Relaxed structures: Ba2ThCu2Se5

Films of Ba2ThCu2Se5 with (010) faces were cut to different thicknesses. Each has the bulk's composition, and bare surfaces. The in-plane lattice was held at the bulk's, and all atoms relaxed.

Ba2ThCu2Se5 (C2/m), relaxed in r2SCAN+D3(BJ)-ATM:
{"group": "C2/m", "cell": {"a": 14.098, "b": 4.26, "c": 9.751, "beta": 115.63}, "sites": [["Ba", "4i", 0.1752, 0, 0.6925], ["Cu", "4i", 0.0518, 0.5, 0.2918], ["Se", "2d", 0, 0.5, 0.5], ["Se", "4i", 0.1188, 0.5, 0.9346], ["Se", "4i", 0.1489, 0, 0.3159], ["Th", "2a", 0, 0, 0]]}

The (010) surface of Ba2ThCu2Se5 (C2/m), 4.2 Å film, relaxed in HSE06:
20
Lattice="13.309 -0.002 0 -2.7117 9.4485 0 0 0 15.1072" pbc="T T F"
Se 7.493 2.954 6.006
Se 3.104 6.492 6.006
Se -1.356 4.724 6.15
Th 5.299 4.723 6.564
Se 1.139 1.686 6.764
Se 9.458 7.76 6.764
Ba 9.236 0.105 7.139
Ba 1.361 9.341 7.139
Cu 12.291 2.687 7.272
Cu -1.694 6.76 7.272
Cu 6.317 2.035 7.835
Cu 4.281 7.412 7.835
Ba 9.371 4.616 7.968
Ba 1.226 4.83 7.968
Se 4.159 3.037 8.343
Se 6.438 6.409 8.343
Th 0 0 8.543
Se 6.654 -0.001 8.957
Se 11.115 1.767 9.101
Se -0.517 7.679 9.101

The (010) surface of Ba2ThCu2Se5 (C2/m), 4.2 Å film, relaxed in PBEsol:
20
Lattice="13.1016 -0.001 0 -2.6688 9.2524 0 0 0 15.1072" pbc="T T F"
Se 7.453 2.895 5.915
Se 2.98 6.356 5.915
Se -1.334 4.626 6.281
Th 5.216 4.626 6.403
Se 1.091 1.68 6.894
Se 9.342 7.572 6.894
Ba 9.142 0.149 7.059
Ba 1.29 9.103 7.059
Cu 12.097 2.649 7.458
Cu -1.664 6.602 7.458
Cu 6.221 1.976 7.649
Cu 4.211 7.276 7.649
Ba 9.176 4.476 8.048
Ba 1.257 4.776 8.048
Se 4.125 2.946 8.213
Se 6.307 6.305 8.213
Th 0 0 8.704
Se 6.551 -0.001 8.826
Se 10.865 1.73 9.192
Se -0.432 7.522 9.192

The (010) surface of Ba2ThCu2Se5 (C2/m), 4.2 Å film, relaxed in r2SCAN:
20
Lattice="13.3279 -0.0084 0 -2.7201 9.4203 0 0 0 15.1072" pbc="T T F"
Se 7.519 2.933 5.994
Se 3.088 6.479 5.994
Se -1.36 4.71 6.205
Th 5.304 4.706 6.533
Se 1.111 1.707 6.78
Se 9.496 7.705 6.78
Ba 9.265 0.121 7.079
Ba 1.343 9.291 7.079
Cu 12.319 2.689 7.34
Cu -1.712 6.723 7.34
Cu 6.312 2.008 7.768
Cu 4.295 7.404 7.768
Ba 9.367 4.577 8.028
Ba 1.241 4.835 8.028
Se 4.192 2.999 8.327
Se 6.415 6.413 8.327
Th 0 0 8.574
Se 6.664 -0.004 8.902
Se 11.112 1.765 9.113
Se -0.505 7.647 9.113

The (010) surface of Ba2ThCu2Se5 (C2/m), 4.2 Å film, relaxed in r2SCAN+D3(BJ)-ATM:
20
Lattice="13.2241 -0.0003 0 -2.6932 9.3742 0 0 0 15.1072" pbc="T T F"
Se 7.472 2.911 5.998
Se 3.058 6.463 5.998
Se -1.347 4.687 6.182
Th 5.265 4.687 6.537
Se 1.111 1.692 6.762
Se 9.42 7.682 6.762
Ba 9.189 0.122 7.063
Ba 1.342 9.251 7.063
Cu 12.22 2.681 7.322
Cu -1.689 6.693 7.322
Cu 6.269 2.006 7.785
Cu 4.262 7.368 7.785
Ba 9.3 4.564 8.044
Ba 1.23 4.81 8.044
Se 4.154 2.995 8.345
Se 6.377 6.379 8.345
Th 0 0 8.57
Se 6.612 0 8.925
Se 11.017 1.776 9.109
Se -0.486 7.598 9.109

The (010) surface of Ba2ThCu2Se5 (C2/m), 6.3 Å film, relaxed in HSE06:
30
Lattice="13.309 -0.002 0 -2.7117 9.4485 0 0 0 17.2143" pbc="T T F"
Se 7.172 2.759 6.196
Se 3.426 6.688 6.196
Se -1.356 4.724 6.268
Ba 4.088 0.088 6.529
Ba 6.509 9.359 6.529
Se 1.318 1.65 6.585
Th 5.299 4.723 6.638
Se 9.28 7.797 6.585
Cu 12.472 2.568 6.977
Cu -1.875 6.879 6.977
Th 0 0 8.607
Se 6.654 -0.001 8.607
Se 10.832 1.63 8.607
Cu 6.54 2.417 8.607
Se 4.054 3.157 8.607
Ba 9.66 4.695 8.607
Ba 0.937 4.751 8.607
Se 6.544 6.289 8.607
Cu 4.057 7.029 8.607
Se -0.235 7.817 8.607
Cu 12.472 2.568 10.238
Cu -1.875 6.879 10.238
Se 1.318 1.65 10.629
Th 5.299 4.723 10.576
Se 9.28 7.797 10.629
Ba 4.088 0.088 10.686
Ba 6.509 9.359 10.686
Se -1.356 4.724 10.947
Se 7.172 2.759 11.019
Se 3.426 6.688 11.019

The (010) surface of Ba2ThCu2Se5 (C2/m), 6.3 Å film, relaxed in PBEsol:
30
Lattice="13.1016 -0.001 0 -2.6688 9.2524 0 0 0 17.2143" pbc="T T F"
Se 7.147 2.698 6.289
Se -1.334 4.626 6.28
Se 3.286 6.553 6.289
Ba 4.043 0.153 6.555
Se 1.281 1.694 6.614
Se 9.152 7.558 6.614
Ba 6.39 9.098 6.555
Th 5.216 4.626 6.674
Cu 12.265 2.56 7.157
Cu -1.832 6.691 7.157
Th 0 0 8.607
Se 6.551 -0.001 8.607
Se 10.616 1.572 8.607
Cu 6.422 2.405 8.607
Se 3.978 3.001 8.607
Ba 9.428 4.555 8.607
Ba 1.005 4.697 8.607
Se 6.455 6.25 8.607
Cu 4.011 6.846 8.607
Se -0.183 7.68 8.607
Cu 12.265 2.56 10.058
Cu -1.832 6.691 10.058
Th 5.216 4.626 10.541
Se 1.281 1.694 10.601
Se 9.152 7.558 10.601
Ba 4.043 0.153 10.659
Ba 6.39 9.098 10.659
Se 7.147 2.698 10.925
Se -1.334 4.626 10.935
Se 3.286 6.553 10.925

The (010) surface of Ba2ThCu2Se5 (C2/m), 6.3 Å film, relaxed in r2SCAN:
30
Lattice="13.3279 -0.0084 0 -2.7201 9.4203 0 0 0 17.2143" pbc="T T F"
Se 7.281 2.807 6.265
Se -1.36 4.71 6.265
Se 3.326 6.605 6.265
Ba 4.068 0.074 6.529
Ba 6.54 9.338 6.529
Se 1.293 1.686 6.58
Th 5.304 4.706 6.643
Se 9.315 7.726 6.58
Cu 12.501 2.596 7.074
Cu -1.893 6.815 7.074
Th 0 0 8.607
Se 6.664 -0.004 8.607
Se 10.856 1.632 8.607
Cu 6.553 2.419 8.607
Se 4.096 3.078 8.607
Ba 9.601 4.661 8.607
Ba 1.007 4.751 8.607
Se 6.511 6.334 8.607
Cu 4.055 6.993 8.607
Se -0.249 7.779 8.607
Cu 12.501 2.596 10.141
Cu -1.893 6.815 10.141
Se 1.293 1.686 10.634
Th 5.304 4.706 10.571
Se 9.315 7.726 10.634
Ba 4.068 0.074 10.686
Ba 6.54 9.338 10.686
Se 7.281 2.807 10.95
Se -1.36 4.71 10.949
Se 3.326 6.605 10.95

The (010) surface of Ba2ThCu2Se5 (C2/m), 6.3 Å film, relaxed in r2SCAN+D3(BJ)-ATM:
30
Lattice="13.2241 -0.0003 0 -2.6932 9.3742 0 0 0 17.2143" pbc="T T F"
Se 7.252 2.8 6.268
Se -1.347 4.687 6.256
Se 3.279 6.574 6.268
Ba 4.046 0.079 6.523
Ba 6.484 9.295 6.523
Se 1.289 1.687 6.582
Th 5.265 4.687 6.642
Se 9.242 7.687 6.582
Cu 12.39 2.588 7.079
Cu -1.859 6.786 7.079
Th 0 0 8.607
Se 6.612 0 8.607
Se 10.753 1.631 8.607
Cu 6.518 2.417 8.607
Se 4.068 3.057 8.607
Ba 1.009 4.722 8.607
Ba 9.521 4.652 8.607
Se 6.462 6.317 8.607
Cu 4.013 6.957 8.607
Se -0.222 7.743 8.607
Cu 12.39 2.588 10.135
Cu -1.859 6.786 10.135
Se 1.289 1.687 10.632
Th 5.265 4.687 10.573
Se 9.242 7.687 10.632
Ba 4.046 0.079 10.691
Ba 6.484 9.295 10.691
Se 7.252 2.8 10.946
Se 3.279 6.574 10.946
Se -1.347 4.687 10.959

The (010) surface of Ba2ThCu2Se5 (C2/m), 8.4 Å film, relaxed in HSE06:
40
Lattice="13.309 -0.002 0 -2.7117 9.4485 0 0 0 19.3215" pbc="T T F"
Se -1.356 4.724 5.921
Se 7.174 2.703 6.232
Se 3.424 6.743 6.232
Se 1.257 1.796 6.578
Se 9.341 7.65 6.578
Th 5.299 4.723 6.797
Ba 4.331 0.301 6.864
Cu 12.316 2.622 6.921
Cu -1.719 6.824 6.921
Ba 6.266 9.146 6.864
Ba 9.534 4.558 7.984
Ba 1.063 4.888 7.984
Th 0 0 8.311
Se 10.87 1.558 8.586
Cu 6.576 2.391 8.634
Cu 4.021 7.055 8.634
Se -0.273 7.889 8.586
Se 4.122 3.106 8.666
Se 6.475 6.341 8.666
Se 6.654 -0.001 9.06
Se -1.356 4.724 10.261
Se 1.176 1.617 10.655
Cu 12.032 2.33 10.687
Se 7.737 3.163 10.736
Se 2.86 6.283 10.736
Cu -1.434 7.116 10.687
Se 9.421 7.829 10.655
Th 5.299 4.723 11.01
Ba 9.074 0.163 11.338
Ba 1.524 9.283 11.338
Cu 6.292 2.099 12.401
Cu 4.306 7.347 12.401
Th 0 0 12.525
Ba 0.967 4.423 12.457
Ba 9.63 5.024 12.457
Se 4.042 2.927 12.743
Se 6.555 6.52 12.743
Se 11.434 2.018 13.089
Se -0.837 7.429 13.089
Se 6.654 -0.001 13.4

The (010) surface of Ba2ThCu2Se5 (C2/m), 8.4 Å film, relaxed in PBEsol:
40
Lattice="13.1016 -0.001 0 -2.6688 9.2524 0 0 0 19.3215" pbc="T T F"
Se -1.334 4.626 5.991
Se 7.092 2.606 6.302
Se 3.341 6.645 6.302
Se 1.237 1.789 6.608
Se 9.196 7.462 6.608
Th 5.216 4.626 6.829
Ba 4.269 0.274 6.872
Ba 6.164 8.978 6.872
Cu 12.127 2.576 7.034
Cu -1.694 6.675 7.034
Ba 9.353 4.482 8.055
Ba 1.08 4.77 8.055
Th 0 0 8.363
Se 10.679 1.546 8.636
Cu 6.446 2.367 8.647
Cu 3.986 6.884 8.647
Se -0.246 7.706 8.636
Se 4.043 2.984 8.689
Se 6.389 6.267 8.689
Se 6.551 -0.001 9.079
Se -1.334 4.626 10.243
Se 1.173 1.642 10.632
Se 9.26 7.61 10.632
Cu 11.872 2.257 10.675
Se 7.639 3.079 10.685
Se 2.793 6.172 10.685
Cu -1.439 6.994 10.675
Th 5.216 4.626 10.959
Ba 8.965 0.143 11.267
Ba 1.468 9.108 11.267
Cu 6.191 2.048 12.288
Cu 4.242 7.203 12.288
Ba 0.948 4.352 12.449
Ba 9.485 4.899 12.449
Th 0 0 12.492
Se 3.979 2.836 12.713
Se 6.453 6.415 12.713
Se 11.226 2.018 13.02
Se -0.793 7.233 13.02
Se 6.551 -0.001 13.331

The (010) surface of Ba2ThCu2Se5 (C2/m), 8.4 Å film, relaxed in r2SCAN:
40
Lattice="13.3279 -0.0084 0 -2.7201 9.4203 0 0 0 19.3215" pbc="T T F"
Se -1.36 4.71 5.971
Se 7.219 2.702 6.258
Se 3.389 6.709 6.258
Se 1.232 1.805 6.555
Se 9.376 7.607 6.555
Ba 4.318 0.258 6.829
Th 5.304 4.706 6.802
Ba 6.29 9.154 6.829
Cu 12.34 2.618 6.976
Cu -1.732 6.794 6.976
Ba 9.528 4.568 8.044
Ba 1.08 4.844 8.044
Th 0 0 8.316
Se 10.895 1.569 8.609
Cu 6.57 2.386 8.619
Cu 4.038 7.026 8.619
Se -0.287 7.843 8.609
Se 4.146 3.048 8.674
Se 6.462 6.364 8.674
Se 6.664 -0.004 9.014
Se -1.36 4.71 10.308
Se 1.158 1.658 10.648
Se 9.449 7.754 10.648
Cu 12.062 2.311 10.702
Se 7.737 3.128 10.713
Se 2.871 6.283 10.713
Cu -1.454 7.1 10.702
Th 5.304 4.706 11.005
Ba 9.104 0.13 11.278
Ba 1.504 9.282 11.278
Cu 6.292 2.08 12.345
Cu 4.316 7.332 12.345
Th 0 0 12.52
Ba 0.986 4.448 12.493
Ba 9.622 4.964 12.493
Se 4.072 2.901 12.767
Se 6.536 6.511 12.767
Se 11.413 1.995 13.063
Se -0.805 7.417 13.063
Se 6.664 -0.004 13.351

The (010) surface of Ba2ThCu2Se5 (C2/m), 8.4 Å film, relaxed in r2SCAN+D3(BJ)-ATM:
40
Lattice="13.2241 -0.0003 0 -2.6932 9.3742 0 0 0 19.3215" pbc="T T F"
Se -1.347 4.687 5.976
Se 7.174 2.685 6.265
Se 3.357 6.689 6.265
Se 1.234 1.795 6.554
Se 9.297 7.579 6.554
Ba 4.284 0.264 6.817
Th 5.265 4.687 6.81
Ba 6.247 9.11 6.817
Cu 12.238 2.608 6.984
Cu -1.707 6.766 6.984
Ba 9.45 4.565 8.065
Ba 1.081 4.809 8.065
Th 0 0 8.322
Se 10.792 1.569 8.613
Cu 6.527 2.383 8.629
Cu 4.004 6.991 8.629
Se -0.261 7.805 8.613
Se 4.107 3.03 8.683
Se 6.424 6.344 8.683
Se 6.612 0 9.017
Se -1.347 4.687 10.305
Se 1.158 1.657 10.638
Se 9.372 7.717 10.638
Cu 11.963 2.304 10.693
Se 7.697 3.118 10.708
Se 2.833 6.256 10.708
Cu -1.432 7.07 10.693
Th 5.265 4.687 10.999
Ba 9.039 0.122 11.256
Ba 1.492 9.252 11.256
Cu 6.251 2.079 12.338
Cu 4.279 7.295 12.338
Th 0 0 12.512
Ba 0.981 4.423 12.505
Ba 9.55 4.951 12.505
Se 4.032 2.892 12.768
Se 6.499 6.482 12.768
Se 11.316 2.002 13.057
Se -0.785 7.372 13.057
Se 6.612 0 13.346
